Relaxed structures: SnGeSeTe

A uniaxial stress strained SnGeSeTe along [100]. Positive strain is tensile. Indices refer to the conventional cell of the ordered crystal (Pmn21). The atoms and the rest of the lattice relaxed, so that the only stress is the imposed one.

SnGeSeTe (Pmn21), -0.75% uniaxial strain along [100], relaxed in rev-vdW-DF2 (VASP):
{"group": "Pmn2_1", "cell": {"a": 4.123, "b": 11.422, "c": 4.741}, "sites": [["Ge", "2a", 0, 0.6214, 0.1391], ["Se", "2a", 0, 0.4038, 0.9851], ["Sn", "2a", 0, 0.1552, 0.4044], ["Te", "2a", 0, 0.8913, 0.4713]]}

SnGeSeTe (Pmn21), +0.75% uniaxial strain along [100], relaxed in rev-vdW-DF2 (VASP):
{"group": "Pmn2_1", "cell": {"a": 4.185, "b": 11.427, "c": 4.688}, "sites": [["Ge", "2a", 0, 0.6202, 0.1354], ["Se", "2a", 0, 0.4033, 0.9826], ["Sn", "2a", 0, 0.1542, 0.409], ["Te", "2a", 0, 0.8909, 0.473]]}

SnGeSeTe (Pmn21), +1.5% uniaxial strain along [100], relaxed in rev-vdW-DF2 (VASP):
{"group": "Pmn2_1", "cell": {"a": 4.216, "b": 11.429, "c": 4.661}, "sites": [["Ge", "2a", 0, 0.6197, 0.1338], ["Se", "2a", 0, 0.403, 0.9817], ["Sn", "2a", 0, 0.1536, 0.411], ["Te", "2a", 0, 0.8906, 0.4735]]}

SnGeSeTe (Pmn21), +1.5% uniaxial strain along [100], other dimensions held, relaxed in rev-vdW-DF2 (VASP):
{"group": "Pmn2_1", "cell": {"a": 4.216, "b": 11.423, "c": 4.713}, "sites": [["Ge", "2a", 0, 0.6198, 0.1363], ["Se", "2a", 0, 0.4035, 0.9802], ["Sn", "2a", 0, 0.1531, 0.4081], ["Te", "2a", 0, 0.8904, 0.4754]]}
